GdAl2 (P6/mmm)

GdAl2 was modelled from GdGa2 (P6/mmm) by replacing Ga by Al.

Method
VASP relaxed the cell in PBEsol, with PBE PAW potentials (Al, Gd), a 500 eV cutoff, Gaussian smearing of 0.1 eV. That geometry also served for mTASK (VASP). A copy was also relaxed with the machine-learned potential MACE-MPA-0.

Computing times, on virtual CPUs of a shared Intel Xeon server
Method | k-points | One run
PBEsol (VASP) | 11×11×10 | 2.7 min on 2 CPUs
mTASK (VASP) | 11×11×10 | 43 min on 1 CPU
r2SCAN (VASP) | 11×11×10 | 8.2 min on 2 CPUs
MACE-MPA-0 | n/a | under 1 s on 1 CPU
One run is the wall time to compute the 3-atom cell from scratch, at fixed geometry with those k-points, plus any analysis of its bands, orbitals and charges, which differs between methods.

The cell's proportions changed by 26% as it relaxed. PBEsol: Without U the 4f levels lie too near the Fermi level. mTASK: Without U the 4f levels lie too near the Fermi level. mTASK is a more strongly nonlocal form of the meta-GGA TASK, made for the gaps of low-dimensional materials. Bulk GdAl2 was computed with parallel spins. At its relaxed geometry under PBEsol, the lower of two antiparallel starts ends within 15 meV per magnetic atom, so the true order is left open.

Properties
Method | Formation energy (eV/atom) | Spin moment per atom (μB) | Volume per atom (Å³) | Bulk modulus (GPa)
PBEsol | −0.498 | 2.39 | 20.82 | n/a
MACE-MPA-0 | −0.496 | n/a | 21.06 | 68
mTASK | n/a | 2.44 | n/a | n/a

It has no band gap in PBEsol, and the states at the Fermi level are mainly Gd d, Gd f and Al p.

Experiment
A sample of this composition has been made, with a cell that fits Fd-3m (quoted by Gießelmann et al., 2023).

Stability
At 0 K, r2SCAN in the program VASP finds no imaginary vibration at the zone centre, though MACE-MPA-0 finds it unstable, with imaginary vibration in a supercell of 48 atoms (down to 29i cm⁻¹).

Structure
The crystal is hexagonal (P6/mmm). Its primitive cell in JSON:
{"lattice_angstrom": [[3.9257, 2.2665, 0.0], [-3.9257, 2.2665, 0.0], [0.0, 0.0, 3.5101]], "species": ["Al", "Al", "Gd"], "fractional": [[0.3333, 0.6667, 0.5], [0.6667, 0.3333, 0.5], [0.0, 0.0, 0.0]]}